Relaxed structures: Ir2PdGa3

In Ir2PdGa3, every Ga atom was replaced by Al or Ge. Each began in the structure of Ir2PdGa3, and the atoms and the lattice relaxed within its symmetry.

Ir2PdGa3 (P4/mmm), relaxed in r2SCAN+SOC:
{"group": "P4/mmm", "cell": {"a": 2.912, "c": 9.993}, "sites": [["Ga", "1d", 0.5, 0.5, 0.5], ["Ga", "2h", 0.5, 0.5, 0.174], ["Ir", "2g", 0, 0, 0.3357], ["Pd", "1a", 0, 0, 0]]}

Ir2PdAl3 (P4/mmm), relaxed in PBEsol:
{"group": "P4/mmm", "cell": {"a": 2.919, "c": 9.608}, "sites": [["Al", "1d", 0.5, 0.5, 0.5], ["Al", "2h", 0.5, 0.5, 0.1738], ["Ir", "2g", 0, 0, 0.3365], ["Pd", "1a", 0, 0, 0]]}

Ir2PdAl3 (P4/mmm), relaxed in r2SCAN+SOC:
{"group": "P4/mmm", "cell": {"a": 2.924, "c": 9.629}, "sites": [["Al", "1d", 0.5, 0.5, 0.5], ["Al", "2h", 0.5, 0.5, 0.1746], ["Ir", "2g", 0, 0, 0.3371], ["Pd", "1a", 0, 0, 0]]}

Ir2PdGe3 (P4/mmm), unstable to distortion according to a learned potential, relaxed in PBEsol:
{"group": "P4/mmm", "cell": {"a": 2.959, "c": 10.029}, "sites": [["Ge", "1d", 0.5, 0.5, 0.5], ["Ge", "2h", 0.5, 0.5, 0.1723], ["Ir", "2g", 0, 0, 0.3377], ["Pd", "1a", 0, 0, 0]]}

Ir2PdGe3 (P4/mmm), unstable to distortion according to a learned potential, relaxed in r2SCAN+SOC:
{"group": "P4/mmm", "cell": {"a": 2.948, "c": 10.269}, "sites": [["Ge", "1d", 0.5, 0.5, 0.5], ["Ge", "2h", 0.5, 0.5, 0.1748], ["Ir", "2g", 0, 0, 0.3371], ["Pd", "1a", 0, 0, 0]]}

Ir2PdAl3 (P4/mmm), held on the lattice of Ir2PdGa3, relaxed in r2SCAN:
{"group": "P4/mmm", "cell": {"a": 2.914, "c": 9.973}, "sites": [["Al", "1d", 0.5, 0.5, 0.5], ["Al", "2h", 0.5, 0.5, 0.178], ["Ir", "2g", 0, 0, 0.3378], ["Pd", "1a", 0, 0, 0]]}

Ir2PdAl3 (P4/mmm), held on the lattice of Ir2PdGa3, relaxed in PBEsol:
{"group": "P4/mmm", "cell": {"a": 2.907, "c": 9.928}, "sites": [["Al", "1d", 0.5, 0.5, 0.5], ["Al", "2h", 0.5, 0.5, 0.1766], ["Ir", "2g", 0, 0, 0.3372], ["Pd", "1a", 0, 0, 0]]}

Ir2PdAl3 (P4/mmm), held on the lattice of Ir2PdGa3, relaxed in r2SCAN+SOC:
{"group": "P4/mmm", "cell": {"a": 2.912, "c": 9.994}, "sites": [["Al", "1d", 0.5, 0.5, 0.5], ["Al", "2h", 0.5, 0.5, 0.1779], ["Ir", "2g", 0, 0, 0.3379], ["Pd", "1a", 0, 0, 0]]}
